Relaxed structures: Li3NbS4

In Li3NbS4, a fraction x of the Li atoms was replaced by Ag. Every composition used one cell of 8 atoms with 3 of these sites, and the atoms and the lattice relaxed.

Li3NbS4 (P-43m), relaxed in SCAN (GPAW):
{"group": "P-43m", "cell": {"a": 6.051}, "sites": [["Li", "3d", 0, 0, 0.5], ["Nb", "1a", 0, 0, 0], ["S", "4e", 0.2164, 0.2164, 0.2164]]}

Li2AgNbS4 (P-42m), relaxed in SCAN (GPAW):
{"group": "P-42m", "cell": {"a": 6.1, "c": 5.882}, "sites": [["Ag", "1c", 0, 0, 0.5], ["Li", "2e", 0, 0.5, 0], ["Nb", "1a", 0, 0, 0], ["S", "4n", 0.2223, 0.2223, 0.2123]]}

Li2AgNbS4 (P-42m), relaxed in PBE (CP2K):
{"group": "P-42m", "cell": {"a": 6.144, "c": 5.961}, "sites": [["Ag", "1c", 0, 0, 0.5], ["Li", "2e", 0, 0.5, 0], ["Nb", "1a", 0, 0, 0], ["S", "4n", 0.2219, 0.2219, 0.2115]]}

Ag3NbS4 (P-43m), relaxed in SCAN (GPAW):
{"group": "P-43m", "cell": {"a": 6.019}, "sites": [["Ag", "3d", 0, 0, 0.5], ["Nb", "1a", 0, 0, 0], ["S", "4e", 0.2241, 0.2241, 0.2241]]}
